Relaxed structures: Ti2AuCu

The amount of Zr in Ti2AuCu was varied, by putting it in place of one Ti atom (next to 2 Au, 4 Cu and 8 Ti) in cells of 32, 16 and 8 atoms. In each cell the atoms and the lattice relaxed.

Ti2AuCu (P4mm), relaxed in PBE (Quantum ESPRESSO):
{"group": "P4mm", "cell": {"a": 3.238, "c": 6.012}, "sites": [["Au", "1a", 0, 0, 0.8822], ["Cu", "1b", 0.5, 0.5, 0.1327], ["Ti", "1a", 0, 0, 0.3548], ["Ti", "1b", 0.5, 0.5, 0.6303]]}

Ti2AuCu (P4mm), relaxed in r2SCAN (GPAW):
{"group": "P4mm", "cell": {"a": 3.219, "c": 5.996}, "sites": [["Au", "1a", 0, 0, 0.883], ["Cu", "1b", 0.5, 0.5, 0.1323], ["Ti", "1a", 0, 0, 0.3542], ["Ti", "1b", 0.5, 0.5, 0.6306]]}

Zr substituting for Ti (next to 2 Au, 4 Cu and 8 Ti) in Ti2AuCu (P4mm), 6.25% Zr, relaxed in PBEsol (VASP):
{"group": "I4mm", "cell": {"a": 9.072, "c": 11.911}, "sites": [["Au", "2a", 0, 0, 0.442], ["Au", "2a", 0, 0, 0.9373], ["Au", "4b", 0, 0.5, 0.4412], ["Au", "8c", 0.2495, 0.2495, 0.9421], ["Cu", "8d", 0, 0.2501, 0.5658], ["Cu", "8d", 0, 0.2565, 0.0633], ["Ti", "2a", 0, 0, 0.6772], ["Ti", "4b", 0, 0.5, 0.178], ["Ti", "8c", 0.249, 0.249, 0.6782], ["Ti", "8d", 0, 0.2501, 0.8152], ["Ti", "8d", 0, 0.2531, 0.318], ["Zr", "2a", 0, 0, 0.1751]]}

Zr substituting for Ti (next to 2 Au, 4 Cu and 8 Ti) in Ti2AuCu (P4mm), 12.5% Zr, relaxed in PBEsol (VASP):
{"group": "I4mm", "cell": {"a": 6.432, "c": 11.99}, "sites": [["Au", "2a", 0, 0, 0.4383], ["Au", "2a", 0, 0, 0.9403], ["Au", "4b", 0, 0.5, 0.4427], ["Cu", "8c", 0.2421, 0.2421, 0.5634], ["Ti", "2a", 0, 0, 0.6783], ["Ti", "4b", 0, 0.5, 0.1789], ["Ti", "8c", 0.2468, 0.2468, 0.8177], ["Zr", "2a", 0, 0, 0.1753]]}

Zr substituting for Ti (next to 2 Au, 4 Cu and 8 Ti) in Ti2AuCu (P4mm), 25% Zr, relaxed in PBEsol (VASP):
8
Lattice="-3.2437 3.2437 0 -3.2437 -3.2437 0 3.2437 0 6.0378" pbc="T T T"
Cu -1.622 -1.622 0.727
Cu -1.622 1.622 0.727
Zr 0 0 2.13
Ti -3.244 0 2.171
Ti -1.622 -1.622 3.873
Ti -1.622 1.622 3.873
Au -3.244 0 5.286
Au 0 0 5.365

Zr substituting for Ti (next to 2 Au, 4 Cu and 8 Ti) in Ti2AuCu (P4mm), 25% Zr, relaxed in PBE (Quantum ESPRESSO):
8
Lattice="-3.2909 3.2909 0 -3.2909 -3.2909 0 3.2909 0 6.1141" pbc="T T T"
Cu -1.645 -1.645 0.747
Cu -1.645 1.645 0.747
Ti -3.291 0 2.2
Zr 0 0 2.156
Ti -1.645 -1.645 3.918
Ti -1.645 1.645 3.918
Au -3.291 0 5.348
Au 0 0 5.425

Zr substituting for Ti (next to 2 Au, 4 Cu and 8 Ti) in Ti2AuCu (P4mm), 25% Zr, relaxed in r2SCAN (GPAW):
8
Lattice="-3.274 3.274 0 -3.274 -3.274 0 3.274 0 6.0943" pbc="T T T"
Cu -1.637 -1.637 0.741
Cu -1.637 1.637 0.741
Zr 0 0 2.144
Ti -3.274 0 2.189
Ti -1.637 -1.637 3.908
Ti -1.637 1.637 3.908
Au -3.274 0 5.332
Au 0 0 5.413
